Crystal record: TiC3O8 (C2)

TiC3O8 was built from SiO2 (P41212) by replacing 75% of the Si by Ge in an ordered pattern, then replacing Ge by C, then replacing Si by Ti.

The DFT code relaxed the cell in PBEsol, with the DFT code's soft PAW datasets, plane waves to 420 eV, Gaussian smearing of 0.02 eV. That geometry also served for the hybrid HSE06. A copy was also relaxed with the machine-learned potential SevenNet-l3i5+D3(BJ).

Computing times, on virtual CPUs of a shared Intel Xeon (Granite Rapids) server
Method | k-points | One run
PBEsol | 6×6×5 | 62 s on 1 CPU
r2SCAN | 6×6×5 | 45 s on 1 CPU
HSE06 | 4×4×3 | 3.8 min on 1 CPU
SevenNet-l3i5+D3(BJ) | n/a | 1.4 s on 1 CPU
One run is the wall time to compute the 12-atom cell from scratch, at fixed geometry with those k-points, plus any analysis of its bands, orbitals and charges, which differs between methods.

A machine-learned potential finds that this structure, once disturbed, distorts and gains at least 5 meV per atom. The formation energy's elemental references include diamond-cubic C.

The crystal is monoclinic (C2). Its primitive cell in extended XYZ format, in Å:
12
Lattice="4.0891 0.0085 -0.0388 0.0085 4.0891 0.0388 -0.055 0.055 6.3503" pbc="T T T"
O 3.398 3.159 2.002
O 0.652 0.905 4.608
O 3.104 3.453 4.348
O 1.034 2.996 0.568
O 0.85 0.707 1.742
O 1.366 2.928 2.943
O 2.941 1.089 5.782
O 2.874 1.421 3.407
C 2.76 2.815 3.175
C 3.414 0.758 4.478
C 0.703 3.469 1.872
Ti 1.188 1.188 0

Band gap (eV): PBEsol gives 2.62, HSE06 gives 4.32
Formation energy (eV/atom): PBEsol gives −1.471, SevenNet-l3i5+D3(BJ) gives −1.374
Volume per atom (Å³): PBEsol gives 8.85, SevenNet-l3i5+D3(BJ) gives 9.11
Bulk modulus (GPa): SevenNet-l3i5+D3(BJ) gives 68

In PBEsol the gap is direct; the valence edge is mainly O p; the conduction edge is mainly Ti d.

At 0 K, SevenNet-l3i5+D3(BJ) finds it unstable, with imaginary vibration in a supercell of 48 atoms (down to 105i cm⁻¹).